Relaxed structures: Zr4C3N

In Zr4C3N, one N atom in 4 was replaced by B, O or S. All runs used one cell of 32 atoms, in which the atoms and the lattice relaxed.

B substituting for N in Zr4C3N (R-3m), 1 in 4, relaxed in PBEsol (VASP):
{"group": "R-3m", "cell": {"a": 6.596, "c": 32.273}, "sites": [["B", "3a", 0, 0, 0], ["C", "3b", 0, 0, 0.5], ["C", "6c", 0, 0, 0.2506], ["C", "9d", 0, 0.5, 0.5], ["C", "18h", 0.0023, 0.5011, 0.2509], ["N", "9e", 0, 0.5, 0], ["Zr", "6c", 0, 0, 0.1251], ["Zr", "6c", 0, 0, 0.3758], ["Zr", "18h", 0.0008, 0.5004, 0.1253], ["Zr", "18h", 0.0038, 0.5019, 0.3756]]}

O substituting for N in Zr4C3N (R-3m), 1 in 4, relaxed in PBEsol (VASP):
{"group": "R-3m", "cell": {"a": 6.582, "c": 32.121}, "sites": [["C", "3b", 0, 0, 0.5], ["C", "6c", 0, 0, 0.2518], ["C", "9d", 0, 0.5, 0.5], ["C", "18h", 0.0009, 0.5005, 0.7481], ["N", "9e", 0, 0.5, 0], ["O", "3a", 0, 0, 0], ["Zr", "6c", 0, 0, 0.1253], ["Zr", "6c", 0, 0, 0.3755], ["Zr", "18h", 0.0005, 0.5003, 0.1255], ["Zr", "18h", 0.0048, 0.5024, 0.3765]]}

S substituting for N in Zr4C3N (R-3m), 1 in 4, relaxed in PBEsol (VASP):
{"group": "R-3m", "cell": {"a": 6.636, "c": 32.44}, "sites": [["C", "3b", 0, 0, 0.5], ["C", "6c", 0, 0, 0.2493], ["C", "9d", 0, 0.5, 0.5], ["C", "18h", 0.0007, 0.5003, 0.251], ["N", "9e", 0, 0.5, 0], ["S", "3a", 0, 0, 0], ["Zr", "6c", 0, 0, 0.1256], ["Zr", "6c", 0, 0, 0.3756], ["Zr", "18h", 0.0021, 0.5011, 0.1262], ["Zr", "18h", 0.0146, 0.5073, 0.3788]]}
